Relaxed structures: YCuO2

In YCuO2, a fraction x of the Y atoms was replaced by Bi. Every composition used one cell of 12 atoms with 3 of these sites, and the atoms and the lattice relaxed.

YCuO2 (C2/m), relaxed in HSE06 (VASP):
{"group": "C2/m", "cell": {"a": 6.1, "b": 3.522, "c": 6.056, "beta": 109.59}, "sites": [["Cu", "2d", 0, 0.5, 0.5], ["O", "4i", 0.1067, 0.5, 0.8198], ["Y", "2a", 0, 0, 0]]}

YCuO2 (started in C2/m), relaxed in PBEsol (GPAW):
{"group": "R-3m", "cell": {"a": 3.502, "c": 16.99}, "sites": [["Cu", "3b", 0, 0, 0.5], ["O", "6c", 0, 0, 0.393], ["Y", "3a", 0, 0, 0]]}

YCuO2 (started in C2/m), relaxed in r2SCAN (VASP):
{"group": "R-3m", "cell": {"a": 3.53, "c": 17.06}, "sites": [["Cu", "3b", 0, 0, 0.5], ["O", "6c", 0, 0, 0.3935], ["Y", "3a", 0, 0, 0]]}

Y2BiCu3O6 (C2/m), relaxed in PBEsol (GPAW):
{"group": "C2/m", "cell": {"a": 6.154, "b": 10.661, "c": 6.076, "beta": 109.71}, "sites": [["Bi", "2a", 0, 0, 0], ["Cu", "2d", 0, 0.5, 0.5], ["Cu", "4h", 0, 0.1745, 0.5], ["O", "4i", 0.0915, 0.5, 0.8174], ["O", "8j", 0.113, 0.1738, 0.8176], ["Y", "4g", 0, 0.3334, 0]]}

Y2BiCu3O6 (C2/m), relaxed in r2SCAN (VASP):
{"group": "C2/m", "cell": {"a": 6.198, "b": 10.735, "c": 6.098, "beta": 109.82}, "sites": [["Bi", "2a", 0, 0, 0], ["Cu", "2d", 0, 0.5, 0.5], ["Cu", "4h", 0, 0.173, 0.5], ["O", "4i", 0.0919, 0.5, 0.8162], ["O", "8j", 0.1121, 0.1733, 0.8164], ["Y", "4g", 0, 0.3334, 0]]}

YBi2Cu3O6 (C2/m), unstable to distortion according to a learned potential, relaxed in PBEsol (GPAW):
{"group": "C2/m", "cell": {"a": 6.27, "b": 10.864, "c": 6.12, "beta": 110.01}, "sites": [["Bi", "4g", 0, 0.3333, 0], ["Cu", "2d", 0, 0.5, 0.5], ["Cu", "4h", 0, 0.1586, 0.5], ["O", "4i", 0.1192, 0.5, 0.8152], ["O", "8j", 0.0978, 0.1595, 0.8155], ["Y", "2a", 0, 0, 0]]}

BiCuO2 (C2/m), relaxed in HSE06 (VASP):
{"group": "C2/m", "cell": {"a": 6.408, "b": 3.699, "c": 6.182, "beta": 110.2}, "sites": [["Bi", "2a", 0, 0, 0], ["Cu", "2d", 0, 0.5, 0.5], ["O", "4i", 0.1046, 0.5, 0.8139]]}

BiCuO2 (started in C2/m), relaxed in PBEsol (GPAW):
{"group": "R-3m", "cell": {"a": 3.701, "c": 17.299}, "sites": [["Bi", "3a", 0, 0, 0], ["Cu", "3b", 0, 0, 0.5], ["O", "6c", 0, 0, 0.3953]]}

BiCuO2 (started in C2/m), relaxed in r2SCAN (VASP):
{"group": "R-3m", "cell": {"a": 3.715, "c": 17.328}, "sites": [["Bi", "3a", 0, 0, 0], ["Cu", "3b", 0, 0, 0.5], ["O", "6c", 0, 0, 0.3956]]}
